Tetragonal BaCa2NSb from first principles

BaCa2NSb was derived from Sr3NSb (Pm-3m) by replacing Sr by Ca, then replacing 33.3% of the Ca by Ba in an ordered pattern.

Method
PBE: plane-wave DFT (VASP), gave the structure
PET-OMat-S+D3(BJ): machine-learned potential, relaxed for itself
SCAN: meta-GGA DFT (VASP), relaxed for itself

Computing times, on virtual CPUs of a shared server
Method | k-points | One run
PBE (VASP) | 5×5×5 | 37 s on 1 CPU
SCAN (VASP) | 5×5×5 | 1.7 min on 2 CPUs
HSEsol (VASP) | 3×3×3 | 97 s on 2 CPUs
PET-OMat-S+D3(BJ) | n/a | under 1 s on 1 CPU
One run is the wall time to compute the 5-atom cell from scratch, at fixed geometry with those k-points, plus any analysis of its bands, orbitals and charges, which differs between methods.

Properties
Formation energy (eV/atom): PBE gives −0.922, PET-OMat-S+D3(BJ) gives −0.999, SCAN gives −1.067
Bulk modulus (GPa): PBE gives 48, PET-OMat-S+D3(BJ) gives 52, SCAN gives 44
Shear modulus (GPa): PBE gives 36, PET-OMat-S+D3(BJ) gives 40, SCAN gives 35

Stability
At 0 K, PBE finds no imaginary vibration at the zone centre, though PBE in the program GPAW finds a vibration that is very soft or unstable.

Structure
The crystal is tetragonal (P4/mmm). Its primitive cell in extended XYZ format, in Å:
5
Lattice="4.9869 0 0 0 4.9869 0 0 0 5.4408" pbc="T T T"
N 2.493 2.493 2.72
Ca 0 2.493 2.72
Ca 2.493 0 2.72
Ba 2.493 2.493 0
Sb 0 0 0

Ba has 2 N at 2.72 and 4 Sb at 3.53 Å.